W3Si2Ge4 (Fmm2)

W3Si2Ge4 was modelled from WAs2 (I4/mmm; itself made from WSi2 by substitution) by replacing As by Si, then replacing 66.7% of the Si by Ge in an ordered pattern.

We optimised the atoms and lattice with plane-wave PBE in GPAW, keeping the symmetry. We then ran r2SCAN (VASP) on the result. For comparison we relaxed it with the machine-learned potential SevenNet-l3i5 and PBEsol (VASP).

Computing times, on virtual CPUs of a shared server
Method | k-points | One run
PBE (GPAW) | 8×8×8 | 2.4 min on 6 CPUs
PBEsol (VASP) | 8×8×8 | not given
r2SCAN (VASP) | 8×8×8 | not given
SevenNet-l3i5 | n/a | under 1 s on 1 CPU
One run is the wall time to compute the 9-atom cell from scratch, at fixed geometry with those k-points, plus any analysis of its bands, orbitals and charges, which differs between methods.

The density of states is a broadened average over interpolated bands, and can be 20% or more from the value at the Fermi level itself.

The crystal is orthorhombic (Fmm2). Its primitive cell in POSCAR format:
W3Si2Ge4
1.0
-1.6533 -1.6533 -4.0723
1.6533 1.6533 -4.0723
3.3078 -6.6144 0
Ge Si W
4 2 3
Direct
0.3339 0.9964 0.6625
0.6636 0.6636 0
0.9964 0.3339 0.3375
0.3347 0.3347 0
0.6735 0.0059 0.3323
0.0059 0.6735 0.6677
0.9957 0.9957 0
0.3302 0.6661 0.3359
0.6661 0.3302 0.6641

At 0 K, SevenNet-l3i5 finds no imaginary vibration in a supercell of 72 atoms. Its PBE energy of mixing from WSi2 and WGe2 in the I4/mmm structure is +24 meV/atom.

Method | Formation energy (eV/atom) | Volume per atom (Å³) | Bulk modulus (GPa) | Density of states within 0.4 eV of E_F (states/eV per atom)
PBE | −0.045 | 14.85 | n/a | 0.23
SevenNet-l3i5 | −0.083 | 14.76 | 196 | n/a
r2SCAN | n/a | n/a | n/a | 0.18
PBEsol | −0.142 | 14.42 | n/a | 0.21

It has no band gap in PBE, and the states at the Fermi level are mainly W d.